Tetragonal CoNiAlIn from first principles

CoNiAlIn was built from CoNiIn2 (P4/mmm; itself made from CoNiAl2 by substitution) by replacing 50% of the In by Al in an ordered pattern.

How was it computed?
The geometry is from PBEsol (420 eV cutoff) under symmetry constraints. Single-point runs followed with r2SCAN. Values from the machine-learned potential PET-OMat-S follow a separate relaxation.

Computing times, on virtual CPUs of a shared Intel Xeon (Granite Rapids) server
Method | k-points | One run
PBEsol | 8×8×8 | 2.4 min on 2 CPUs
r2SCAN | 8×8×8 | 2.5 min on 2 CPUs
PET-OMat-S | n/a | under 1 s on 1 CPU
One run is the wall time to compute the 8-atom cell from scratch, at fixed geometry with those k-points, plus any analysis of its bands, orbitals and charges, which differs between methods.

The density of states is a broadened average over interpolated bands, and can be 20% or more from the value at the Fermi level itself. The spins were started parallel, and another order may lie lower.

Where are the atoms?
The crystal is tetragonal (I4/mmm). Its primitive cell in fractional coordinates:
a, b, c = 4.239, 4.239, 6.616 Å; α, β, γ = 108.69°, 108.69°, 90°
Co 0 0.5 0
Co 0.5 0 0
Ni 0.25 0.75 0.5
Ni 0.75 0.25 0.5
Al 0.3751 0.3751 0.7502
Al 0.1249 0.1249 0.2498
In 0.8775 0.8775 0.755
In 0.6225 0.6225 0.245

What does the calculation predict?
Formation energy (eV/atom): PBEsol gives −0.243, PET-OMat-S gives −0.214
Spin moment per atom (μB): PBEsol gives 0.16, r2SCAN gives 0.22
Volume per atom (Å³): PBEsol gives 13.25, PET-OMat-S gives 13.74
Bulk modulus (GPa): PET-OMat-S gives 140
Density of states within 0.4 eV of E_F (states/eV per atom): PBEsol gives 0.55, r2SCAN gives 0.41

It has no band gap in PBEsol, and the states at the Fermi level are mainly Co d and Ni d.

What is known of its stability?
At 0 K, PET-OMat-S finds no imaginary vibration in a supercell of 64 atoms. Its PBEsol energy of mixing from CoNiIn2 and CoNiAl2 in the P4/mmm structure is +80 meV/atom.